Computed properties of Zr4Ge3Sn (P3m1)

Zr4Ge3Sn was modelled from Si4Ge3Sn (P3m1; itself made from Ge by substitution) by replacing Si by Zr.

How was it computed?
Structure relaxed by PBEsol in the program VASP. Also run on that structure: SCAN (GPAW). Relaxed separately: the machine-learned potential PET-MAD-S 1.6.

Computing times, on virtual CPUs of a shared server
Method | k-points | One run
PBEsol (VASP) | 10×10×3 | not given
SCAN (GPAW) | 10×10×3 | 2.4 min on 6 CPUs
PET-MAD-S 1.6 | n/a | under 1 s on 1 CPU
One run is the wall time to compute the 8-atom cell from scratch, at fixed geometry with those k-points, plus any analysis of its bands, orbitals and charges, which differs between methods.

An atom moved by 1.7 Å as the cell relaxed, so its bonds may not be those that it was built with. The cell's proportions changed by 32% as it relaxed. The density of states is a broadened average over interpolated bands, and can be 20% or more from the value at the Fermi level itself.

Where are the atoms?
The crystal is trigonal (P3m1). Its primitive cell in POSCAR format:
Zr4Ge3Sn
1.0
3.5647 0 0
-1.7824 3.0871 0
0 0 15.5092
Zr Ge Sn
4 3 1
Direct
0 0 0.5617
0 0 0.0415
0.6667 0.3333 0.7143
0.3333 0.6667 0.1943
0 0 0.3095
0 0 0.8366
0.6667 0.3333 0.9224
0.3333 0.6667 0.4196

What is known of its stability?
At 0 K, PET-MAD-S 1.6 finds no imaginary vibration in a supercell of 32 atoms.

What does the calculation predict?
Formation energy (eV/atom): PBEsol gives −0.142, PET-MAD-S 1.6 gives −0.085
Volume per atom (Å³): PBEsol gives 21.33, PET-MAD-S 1.6 gives 22.23
Bulk modulus (GPa): PET-MAD-S 1.6 gives 96
Density of states at E_F (states/eV per atom): PBEsol gives 0.62, SCAN gives 0.55

It has no band gap in PBEsol, and the states at the Fermi level are mainly Zr d.